Co2Al13Sn (Amm2)

The starting structure is that of Mg6CoSn (Amm2), with half of the Sn replaced by Al and Mg replaced by Al in one ordered arrangement.

We optimised the atoms and lattice with plane-wave PBE in VASP, keeping the symmetry. For comparison we relaxed it with the machine-learned potential PET-OMat-S.

Computing times, on virtual CPUs of a shared server
Method | k-points | One run
PBE (VASP) | 4×7×7 | 2.2 min on 6 CPUs
LAK (VASP) | 4×7×7 | 17 min on 8 CPUs
PET-OMat-S | n/a | under 1 s on 1 CPU
One run is the wall time to compute the 16-atom cell from scratch, at fixed geometry with those k-points, plus any analysis of its bands, orbitals and charges, which differs between methods.

A machine-learned potential finds that this structure, once disturbed, distorts and gains at least 97 meV per atom. The density of states is a broadened average over interpolated bands, and can be 20% or more from the value at the Fermi level itself. The properties listed below are for a state with no moment on Co.

data_Co2Al13Sn
_symmetry_space_group_name_H-M 'Amm2'
_symmetry_Int_Tables_number 38
_cell_length_a 9.53
_cell_length_b 5.653
_cell_length_c 9.591
_cell_angle_alpha 90
_cell_angle_beta 90
_cell_angle_gamma 90
loop_
_atom_site_label
_atom_site_fract_x
_atom_site_fract_y
_atom_site_fract_z
Al1 0.2595 0.2456 0.0811
Al2 0.2514 0 0.3327
Al3 0 0.2402 0.4465
Al4 0 0 0.1853
Al5 0.5 0.2534 0.3997
Al6 0.5 0 0.1537
Al7 0.5 0 0.6504
Co1 0.299 0 0.8084
Sn1 0 0 0.7116

Property | PBE | PET-OMat-S
Formation energy (eV/atom) | 0.027 | 0.026
Volume per atom (Å³) | 16.15 | 16.08
Density of states within 0.4 eV of E_F (states/eV per atom) | 0.52 | n/a

It has no band gap in PBE.

At 0 K, PET-OMat-S finds it unstable, with imaginary vibration at the zone centre (down to 52i cm⁻¹). In PBE it is unstable against its elements.